Relaxed structures: Ag5Se

In Ag5Se, one Se atom in 6 was replaced by P or S. All runs used one cell of 36 atoms, in which the atoms and the lattice relaxed.

P substituting for Se in Ag5Se (P-62m), 1 in 6, relaxed in r2SCAN:
{"group": "P-6m2", "cell": {"a": 8.844, "c": 9.5}, "sites": [["Ag", "6l", 0.0008, 0.3293, 0], ["Ag", "6m", 0.3329, 0.0015, 0.5], ["Ag", "6n", 0.2193, 0.4386, 0.2505], ["Ag", "6n", 0.2229, 0.1115, 0.2448], ["Ag", "6n", 0.5523, 0.1045, 0.2492], ["P", "1a", 0, 0, 0], ["Se", "1b", 0, 0, 0.5], ["Se", "1c", "1/3", "2/3", 0], ["Se", "1d", "1/3", "2/3", 0.5], ["Se", "1e", "2/3", "1/3", 0], ["Se", "1f", "2/3", "1/3", 0.5]]}

P substituting for Se in Ag5Se (P-62m), 1 in 6, relaxed in PBEsol:
{"group": "P-6m2", "cell": {"a": 8.708, "c": 9.373}, "sites": [["Ag", "6l", 0.0008, 0.3301, 0], ["Ag", "6m", 0.3329, 0.0012, 0.5], ["Ag", "6n", 0.2206, 0.4412, 0.2504], ["Ag", "6n", 0.2213, 0.1107, 0.2453], ["Ag", "6n", 0.5536, 0.1073, 0.2493], ["P", "1a", 0, 0, 0], ["Se", "1b", 0, 0, 0.5], ["Se", "1c", "1/3", "2/3", 0], ["Se", "1d", "1/3", "2/3", 0.5], ["Se", "1e", "2/3", "1/3", 0], ["Se", "1f", "2/3", "1/3", 0.5]]}

S substituting for Se in Ag5Se (P-62m), 1 in 6, relaxed in r2SCAN:
{"group": "P-6m2", "cell": {"a": 8.845, "c": 9.546}, "sites": [["Ag", "6l", 0.0004, 0.331, 0], ["Ag", "6m", 0.3335, 0.0006, 0.5], ["Ag", "6n", 0.2188, 0.4375, 0.2501], ["Ag", "6n", 0.227, 0.1135, 0.2481], ["Ag", "6n", 0.5521, 0.1042, 0.2491], ["S", "1a", 0, 0, 0], ["Se", "1b", 0, 0, 0.5], ["Se", "1c", "1/3", "2/3", 0], ["Se", "1d", "1/3", "2/3", 0.5], ["Se", "1e", "2/3", "1/3", 0], ["Se", "1f", "2/3", "1/3", 0.5]]}

S substituting for Se in Ag5Se (P-62m), 1 in 6, relaxed in PBEsol:
{"group": "P-6m2", "cell": {"a": 8.709, "c": 9.41}, "sites": [["Ag", "6l", 0.0004, 0.3312, 0], ["Ag", "6m", 0.3334, 0.0005, 0.5], ["Ag", "6n", 0.2203, 0.4406, 0.2502], ["Ag", "6n", 0.2243, 0.1121, 0.2482], ["Ag", "6n", 0.5536, 0.1072, 0.2492], ["S", "1a", 0, 0, 0], ["Se", "1b", 0, 0, 0.5], ["Se", "1c", "1/3", "2/3", 0], ["Se", "1d", "1/3", "2/3", 0.5], ["Se", "1e", "2/3", "1/3", 0], ["Se", "1f", "2/3", "1/3", 0.5]]}
